Computed properties of Mo2O2Br3Cl5 (P1)

This crystal was modelled from MoOBr4 (I4) by replacing 62.5% of the Br by Cl in an ordered pattern.

We optimised the atoms and lattice with plane-wave r2SCAN+rVV10 in VASP. We then ran the hybrid HSE06 (Quantum ESPRESSO) on the result. For comparison we relaxed it with rev-vdW-DF2 (VASP).

Computing times, on virtual CPUs of a shared AMD EPYC server
Method | k-points | One run
r2SCAN+rVV10 (VASP) | 4×4×4 | not given
rev-vdW-DF2 (VASP) | 4×4×4 | not given
TM (VASP) | 4×4×4 | not given
revTPSS (VASP) | 4×4×4 | not given
M06-HF (VASP) | 2×2×2 | not given
HSE06 (Quantum ESPRESSO) | 2×2×2 | 8.7 min on 16 CPUs
One run is the wall time to compute the 12-atom cell from scratch, at fixed geometry with those k-points, plus any analysis of its bands, orbitals and charges, which differs between methods.

The formation energy's elemental references include the Br2 molecule.

Property | r2SCAN+rVV10 | HSE06 | rev-vdW-DF2
Band gap (eV) | 1.05 | 1.55 | 0.83
Formation energy (eV/atom) | −1.252 | n/a | −1.198
Volume per atom (Å³) | 24.17 | n/a | 24.10
Harmonic-mean electron mass (m_e) | 1.411 | n/a | 1.254

In r2SCAN+rVV10 the valence edge is mainly Br p; the conduction edge is mainly Mo d. M06-HF typically makes a semiconductor's gap 4.5 eV too wide. The hybrid M06-HF in the program VASP disagrees on the band gap, giving 7.18 eV.

Its r2SCAN+rVV10 energy of mixing from MoOBr4 and MoOCl4 in the I4 structure is +3 meV/atom.

The crystal is triclinic (P1). Its primitive cell in POSCAR format:
Mo2O2Br3Cl5
1.0
-4.2966 4.2067 1.9597
4.3388 4.2467 1.9671
-0.0052 0.0275 -7.9324
O Cl Br Mo
2 5 3 2
Direct
0.0035 0.003 0.7186
0.0006 0.9962 0.2162
0.3298 0.8163 0.993
0.3271 0.8185 0.4937
0.1931 0.3261 0.0915
0.6724 0.1804 0.4232
0.8146 0.6694 0.8295
0.2005 0.3502 0.5878
0.6559 0.1899 0.918
0.7978 0.6517 0.324
0.0039 0.997 0.0029
0.0008 0.0014 0.5032